Relaxed structures: Ti2NbC2N

One point defect at a time was put into Ti2NbC2N: Ti vacancy (next to 5 C and 1 N); Ti vacancy (next to 2 C and 4 N); C interstitial. The perfect cell has 30 atoms. Its lattice was held, and the atoms relaxed.

Ti2NbC2N (I4mm), relaxed in r2SCAN:
{"group": "I4mm", "cell": {"a": 3.081, "c": 13.078}, "sites": [["C", "2a", 0, 0, 0.1676], ["C", "2a", 0, 0, 0.4973], ["N", "2a", 0, 0, 0.8359], ["Nb", "2a", 0, 0, 0.664], ["Ti", "2a", 0, 0, 0.3377], ["Ti", "2a", 0, 0, 0.9974]]}

A neutral Ti vacancy (next to 5 C and 1 N) in Ti2NbC2N (I4mm), 30-atom cell, relaxed in r2SCAN:
{"group": "I4", "cell": {"a": 6.89, "c": 13.078}, "sites": [["C", "2a", 0, 0, 0.1755], ["C", "2a", 0, 0, 0.4971], ["C", "8c", 0.1008, 0.6996, 0.6662], ["C", "8c", 0.1016, 0.6924, 0.9983], ["N", "2a", 0, 0, 0.8292], ["N", "8c", 0.1036, 0.6998, 0.3371], ["Nb", "2a", 0, 0, 0.6605], ["Nb", "8c", 0.0986, 0.7018, 0.1618], ["Ti", "2a", 0, 0, 0.3399], ["Ti", "8c", 0.0943, 0.707, 0.8403], ["Ti", "8c", 0.1101, 0.6985, 0.4964]]}

A neutral Ti vacancy (next to 5 C and 1 N) in Ti2NbC2N (I4mm), 30-atom cell, relaxed in PBEsol:
{"group": "I4", "cell": {"a": 6.846, "c": 12.963}, "sites": [["C", "2a", 0, 0, 0.1739], ["C", "2a", 0, 0, 0.4971], ["C", "8c", 0.1007, 0.6998, 0.6662], ["C", "8c", 0.1013, 0.6938, 0.9984], ["N", "2a", 0, 0, 0.83], ["N", "8c", 0.1027, 0.7001, 0.3368], ["Nb", "2a", 0, 0, 0.6613], ["Nb", "8c", 0.0989, 0.7015, 0.1633], ["Ti", "2a", 0, 0, 0.3392], ["Ti", "8c", 0.0948, 0.7063, 0.8391], ["Ti", "8c", 0.1096, 0.6985, 0.4965]]}

A neutral Ti vacancy (next to 2 C and 4 N) in Ti2NbC2N (I4mm), 30-atom cell, relaxed in r2SCAN:
{"group": "I4", "cell": {"a": 6.89, "c": 13.078}, "sites": [["C", "2a", 0, 0, 0.104], ["C", "2a", 0, 0, 0.7616], ["C", "8c", 0.1013, 0.6996, 0.2681], ["C", "8c", 0.1033, 0.6993, 0.5975], ["N", "2a", 0, 0, 0.4361], ["N", "8c", 0.1036, 0.6821, 0.9354], ["Nb", "2a", 0, 0, 0.2702], ["Nb", "8c", 0.0985, 0.7026, 0.7665], ["Ti", "2a", 0, 0, 0.5924], ["Ti", "8c", 0.0973, 0.7039, 0.0955], ["Ti", "8c", 0.1173, 0.6917, 0.4367]]}

A neutral Ti vacancy (next to 2 C and 4 N) in Ti2NbC2N (I4mm), 30-atom cell, relaxed in PBEsol:
{"group": "I4", "cell": {"a": 6.846, "c": 12.963}, "sites": [["C", "2a", 0, 0, 0.1026], ["C", "2a", 0, 0, 0.7625], ["C", "8c", 0.1011, 0.6997, 0.2677], ["C", "8c", 0.1027, 0.6996, 0.5976], ["N", "2a", 0, 0, 0.436], ["N", "8c", 0.1033, 0.6837, 0.9353], ["Nb", "2a", 0, 0, 0.2699], ["Nb", "8c", 0.0987, 0.7022, 0.7672], ["Ti", "2a", 0, 0, 0.593], ["Ti", "8c", 0.0977, 0.7031, 0.0957], ["Ti", "8c", 0.1169, 0.6929, 0.4363]]}

A neutral C interstitial in Ti2NbC2N (I4mm), 30-atom cell, relaxed in r2SCAN:
31
Lattice="3.0814 6.1627 0 6.1627 -3.0814 0 -1.5407 4.622 -6.5388" pbc="T T T"
C 0.087 6.207 -6.528
C 3.147 9.206 -6.522
Ti -1.155 4.625 -6.272
N 1.565 4.576 -4.464
N 4.617 4.622 -4.461
Ti 3.094 6.119 -4.464
N 1.54 7.723 -4.469
N 4.655 1.53 -4.364
Ti 0.045 2.956 -4.408
Ti 3.088 3.068 -4.419
Ti 6.201 3.181 -4.416
Ti 6.082 6.18 -4.434
N 4.612 7.664 -4.441
C 6.066 3.07 -2.312
Nb 1.439 4.549 -2.337
Nb 7.62 4.672 -2.324
C 3.033 -0.002 -2.245
C 6.128 -0.041 -2.248
Nb 1.536 1.523 -2.182
Nb 4.573 1.525 -2.231
C 3.046 3.08 -2.249
Nb 4.587 4.615 -2.209
C 2.966 6.147 -1.951
C 8.054 3.067 -0.814
C 4.706 -1.736 -0.075
Ti 6.151 -0.014 -0.054
C 7.786 1.715 -0.083
Ti 6.023 3.043 -0.05
Ti 3.152 -0.039 -0.016
C 4.609 1.505 0
Ti 3.083 3.089 -0.032

A neutral C interstitial in Ti2NbC2N (I4mm), 30-atom cell, relaxed in PBEsol:
31
Lattice="3.0616 6.1232 0 6.1232 -3.0616 0 -1.5308 4.5924 -6.4813" pbc="T T T"
C 3.047 6.088 -6.48
C 0.089 6.168 -6.474
C 3.127 9.146 -6.469
Ti -1.151 4.597 -6.222
Ti 0.042 2.946 -4.368
Ti 3.07 3.046 -4.38
Ti 6.161 3.151 -4.377
N 1.552 4.548 -4.429
N 4.587 4.591 -4.42
Ti 3.071 6.084 -4.411
Ti 6.052 6.137 -4.393
N 4.585 7.616 -4.402
N 1.531 7.675 -4.434
N 4.628 1.521 -4.323
C 6.03 3.051 -2.283
Nb 1.434 4.52 -2.325
Nb 7.571 4.639 -2.313
C 3.015 -0.001 -2.22
C 6.086 -0.04 -2.222
Nb 1.518 1.515 -2.174
Nb 4.546 1.514 -2.208
C 3.026 3.058 -2.226
Nb 4.555 4.588 -2.198
C 2.948 6.108 -1.934
C 7.988 3.047 -0.819
C 4.678 -1.726 -0.076
C 7.738 1.703 -0.082
Ti 3.131 -0.04 -0.015
Ti 6.117 -0.014 -0.045
Ti 5.985 3.021 -0.04
Ti 3.065 3.073 -0.03
